Relaxed structures: ScTaO4

The crystal structure of ScTaO4 was changed from P-4m2 to P2/c or C2/c. The composition was held, and the atoms and the lattice relaxed within each structure's symmetry.

ScTaO4 (C2/c), relaxed in PBE:
{"group": "C2/c", "cell": {"a": 6.8, "b": 10.77, "c": 4.957, "beta": 131.6}, "sites": [["O", "8f", 0.1761, 0.2102, 0.6705], ["O", "8f", 0.2477, 0.0351, 0.2411], ["Sc", "4e", 0, 0.3646, 0.25], ["Ta", "4e", 0, 0.1029, 0.75]]}
